Relaxed structures: TaN

One point defect at a time was put into TaN: N vacancy; Ta vacancy. The perfect cell has 36 atoms. Its lattice was held, and the atoms relaxed.

A neutral Ta vacancy in TaN (P-6m2), 36-atom cell, relaxed in PBEsol (VASP):
{"group": "R3m", "cell": {"a": 8.779, "c": 17.239}, "sites": [["N", "9b", 0.097, 0.5485, 0.6647], ["N", "9b", 0.0977, 0.5489, 0.8352], ["N", "9b", 0.1101, 0.5551, 0.1651], ["N", "9b", 0.1104, 0.5552, 0.3347], ["N", "9b", 0.1104, 0.5552, 0.9996], ["N", "9b", 0.111, 0.5555, 0.5005], ["Ta", "3a", 0, 0, 0.2419], ["Ta", "3a", 0, 0, 0.4149], ["Ta", "3a", 0, 0, 0.5834], ["Ta", "3a", 0, 0, 0.7518], ["Ta", "3a", 0, 0, 0.9254], ["Ta", "18c", 0, 0.3345, 0.9166], ["Ta", "18c", 0.0015, 0.3384, 0.75]]}
